Relaxed structures: InGa5P3As3

In InGa5P3As3, one In atom in 4 was replaced by Zn, Er or Pb. All runs used one cell of 48 atoms, in which the atoms and the lattice relaxed.

InGa5P3As3 (P3m1), relaxed in PBEsol:
{"group": "P3m1", "cell": {"a": 3.956, "c": 19.653}, "sites": [["As", "1b", "1/3", "2/3", 0.2044], ["As", "1c", "2/3", "1/3", 0.372], ["As", "1c", "2/3", "1/3", 0.7201], ["Ga", "1b", "1/3", "2/3", 0.0025], ["Ga", "1b", "1/3", "2/3", 0.3291], ["Ga", "1c", "2/3", "1/3", 0.1612], ["Ga", "1c", "2/3", "1/3", 0.4971], ["Ga", "1c", "2/3", "1/3", 0.8441], ["In", "1b", "1/3", "2/3", 0.664], ["P", "1b", "1/3", "2/3", 0.5348], ["P", "1b", "1/3", "2/3", 0.8818], ["P", "1c", "2/3", "1/3", 0.0408]]}

Zn substituting for In in InGa5P3As3 (P3m1), 1 in 4, spin-polarized, relaxed in PBEsol:
{"group": "P3m1", "cell": {"a": 7.859, "c": 19.636}, "sites": [["As", "1a", 0, 0, 0.7955], ["As", "1c", "2/3", "1/3", 0.2802], ["As", "1c", "2/3", "1/3", 0.6266], ["As", "3d", 0.1539, 0.3078, 0.282], ["As", "3d", 0.1664, 0.3327, 0.6269], ["As", "3d", 0.5002, 0.0004, 0.7949], ["Ga", "1a", 0, 0, 0.6709], ["Ga", "1a", 0, 0, 0.9973], ["Ga", "1c", "2/3", "1/3", 0.1561], ["Ga", "1c", "2/3", "1/3", 0.5013], ["Ga", "1c", "2/3", "1/3", 0.8391], ["Ga", "3d", 0.0004, 0.5002, 0.9983], ["Ga", "3d", 0.1646, 0.3292, 0.5017], ["Ga", "3d", 0.1659, 0.3317, 0.1579], ["Ga", "3d", 0.1669, 0.3339, 0.8387], ["Ga", "3d", 0.5, 0, 0.6701], ["In", "3d", 0.0079, 0.5039, 0.3353], ["P", "1a", 0, 0, 0.1176], ["P", "1a", 0, 0, 0.4601], ["P", "1c", "2/3", "1/3", 0.9597], ["P", "3d", 0.0011, 0.5006, 0.1192], ["P", "3d", 0.0011, 0.5006, 0.4643], ["P", "3d", 0.1669, 0.3338, 0.9591], ["Zn", "1a", 0, 0, 0.3421]]}

Zn substituting for In in InGa5P3As3 (P3m1), 1 in 4, spin-polarized, relaxed in r2SCAN:
{"group": "P3m1", "cell": {"a": 7.88, "c": 19.693}, "sites": [["As", "1a", 0, 0, 0.7954], ["As", "1c", "2/3", "1/3", 0.2798], ["As", "1c", "2/3", "1/3", 0.627], ["As", "3d", 0.1552, 0.3104, 0.2819], ["As", "3d", 0.1663, 0.3327, 0.6271], ["As", "3d", 0.5001, 0.0002, 0.7949], ["Ga", "1a", 0, 0, 0.6708], ["Ga", "1a", 0, 0, 0.9974], ["Ga", "1c", "2/3", "1/3", 0.156], ["Ga", "1c", "2/3", "1/3", 0.502], ["Ga", "1c", "2/3", "1/3", 0.8388], ["Ga", "3d", 0.0001, 0.5001, 0.6702], ["Ga", "3d", 0.0004, 0.5002, 0.9982], ["Ga", "3d", 0.1645, 0.3289, 0.502], ["Ga", "3d", 0.1659, 0.3319, 0.1579], ["Ga", "3d", 0.1669, 0.3337, 0.8385], ["In", "3d", 0.0064, 0.5032, 0.3356], ["P", "1a", 0, 0, 0.1177], ["P", "1a", 0, 0, 0.46], ["P", "1c", "2/3", "1/3", 0.9593], ["P", "3d", 0.0009, 0.5004, 0.4646], ["P", "3d", 0.0011, 0.5005, 0.119], ["P", "3d", 0.1668, 0.3337, 0.9589], ["Zn", "1a", 0, 0, 0.3412]]}

Er substituting for In in InGa5P3As3 (P3m1), 1 in 4, spin-polarized, relaxed in PBEsol:
{"group": "P3m1", "cell": {"a": 7.876, "c": 19.883}, "sites": [["As", "1a", 0, 0, 0.794], ["As", "1c", "2/3", "1/3", 0.2803], ["As", "1c", "2/3", "1/3", 0.6271], ["As", "3d", 0.1594, 0.3189, 0.2739], ["As", "3d", 0.1692, 0.3383, 0.631], ["As", "3d", 0.5005, 0.0011, 0.7966], ["Er", "1a", 0, 0, 0.3503], ["Ga", "1a", 0, 0, 0.6696], ["Ga", "1a", 0, 0, 0.9968], ["Ga", "1c", "2/3", "1/3", 0.1564], ["Ga", "1c", "2/3", "1/3", 0.5017], ["Ga", "1c", "2/3", "1/3", 0.8398], ["Ga", "3d", 0.1659, 0.3319, 0.8387], ["Ga", "3d", 0.1687, 0.3373, 0.1518], ["Ga", "3d", 0.1695, 0.339, 0.5075], ["Ga", "3d", 0.5002, 0.0003, 0.9958], ["Ga", "3d", 0.5012, 0.0024, 0.6736], ["In", "3d", 0.0094, 0.5047, 0.3334], ["P", "1a", 0, 0, 0.1162], ["P", "1a", 0, 0, 0.4831], ["P", "1c", "2/3", "1/3", 0.9583], ["P", "3d", 0.0021, 0.5011, 0.4638], ["P", "3d", 0.1664, 0.3329, 0.9579], ["P", "3d", 0.5011, 0.0022, 0.1153]]}

Er substituting for In in InGa5P3As3 (P3m1), 1 in 4, spin-polarized, relaxed in r2SCAN:
{"group": "P3m1", "cell": {"a": 7.91, "c": 19.898}, "sites": [["As", "1a", 0, 0, 0.7949], ["As", "1c", "2/3", "1/3", 0.2801], ["As", "1c", "2/3", "1/3", 0.6278], ["As", "3d", 0.1633, 0.3265, 0.2748], ["As", "3d", 0.1684, 0.3367, 0.6308], ["As", "3d", 0.5004, 0.0008, 0.7963], ["Er", "1a", 0, 0, 0.345], ["Ga", "1a", 0, 0, 0.6707], ["Ga", "1a", 0, 0, 0.9969], ["Ga", "1c", "2/3", "1/3", 0.1562], ["Ga", "1c", "2/3", "1/3", 0.5026], ["Ga", "1c", "2/3", "1/3", 0.8392], ["Ga", "3d", 0.1663, 0.3325, 0.8386], ["Ga", "3d", 0.1685, 0.3369, 0.1525], ["Ga", "3d", 0.1685, 0.337, 0.5073], ["Ga", "3d", 0.5002, 0.0004, 0.996], ["Ga", "3d", 0.5008, 0.0016, 0.6731], ["In", "3d", 0.0057, 0.5029, 0.3342], ["P", "1a", 0, 0, 0.1164], ["P", "1a", 0, 0, 0.4783], ["P", "1c", "2/3", "1/3", 0.9581], ["P", "3d", 0.0017, 0.5009, 0.4647], ["P", "3d", 0.1665, 0.333, 0.9579], ["P", "3d", 0.5009, 0.0018, 0.1157]]}

Pb substituting for In in InGa5P3As3 (P3m1), 1 in 4, spin-polarized, relaxed in PBEsol:
{"group": "P3m1", "cell": {"a": 7.939, "c": 19.712}, "sites": [["As", "1a", 0, 0, 0.7961], ["As", "1c", "2/3", "1/3", 0.2782], ["As", "1c", "2/3", "1/3", 0.6296], ["As", "3d", 0.0003, 0.5001, 0.7965], ["As", "3d", 0.1669, 0.3337, 0.6292], ["As", "3d", 0.1755, 0.3509, 0.2773], ["Ga", "1a", 0, 0, 0.6715], ["Ga", "1a", 0, 0, 0.9967], ["Ga", "1c", "2/3", "1/3", 0.1529], ["Ga", "1c", "2/3", "1/3", 0.5048], ["Ga", "1c", "2/3", "1/3", 0.8388], ["Ga", "3d", 0.0002, 0.5001, 0.6722], ["Ga", "3d", 0.1664, 0.3329, 0.8392], ["Ga", "3d", 0.1673, 0.3346, 0.5046], ["Ga", "3d", 0.1675, 0.3349, 0.1524], ["Ga", "3d", 0.5003, 0.0006, 0.9959], ["In", "3d", 0.5031, 0.0063, 0.3382], ["P", "1a", 0, 0, 0.118], ["P", "1a", 0, 0, 0.4695], ["P", "1c", "2/3", "1/3", 0.9589], ["P", "3d", 0.1665, 0.3331, 0.9594], ["P", "3d", 0.5002, 0.0005, 0.4667], ["P", "3d", 0.5005, 0.001, 0.1166], ["Pb", "1a", 0, 0, 0.3325]]}

Pb substituting for In in InGa5P3As3 (P3m1), 1 in 4, spin-polarized, relaxed in r2SCAN:
{"group": "P3m1", "cell": {"a": 7.939, "c": 19.836}, "sites": [["As", "1a", 0, 0, 0.7952], ["As", "1c", "2/3", "1/3", 0.2791], ["As", "1c", "2/3", "1/3", 0.629], ["As", "3d", 0.1676, 0.3352, 0.63], ["As", "3d", 0.1727, 0.3455, 0.2762], ["As", "3d", 0.5001, 0.0002, 0.7962], ["Ga", "1a", 0, 0, 0.6709], ["Ga", "1a", 0, 0, 0.9969], ["Ga", "1c", "2/3", "1/3", 0.1545], ["Ga", "1c", "2/3", "1/3", 0.5043], ["Ga", "1c", "2/3", "1/3", 0.8387], ["Ga", "3d", 0.1663, 0.3327, 0.8386], ["Ga", "3d", 0.1678, 0.3355, 0.5061], ["Ga", "3d", 0.1679, 0.3357, 0.1527], ["Ga", "3d", 0.5002, 0.0004, 0.6726], ["Ga", "3d", 0.5004, 0.0009, 0.9961], ["In", "3d", 0.501, 0.0019, 0.3366], ["P", "1a", 0, 0, 0.1174], ["P", "1a", 0, 0, 0.475], ["P", "1c", "2/3", "1/3", 0.9581], ["P", "3d", 0.0004, 0.5002, 0.4659], ["P", "3d", 0.1666, 0.3331, 0.9585], ["P", "3d", 0.5007, 0.0015, 0.1161], ["Pb", "1a", 0, 0, 0.336]]}
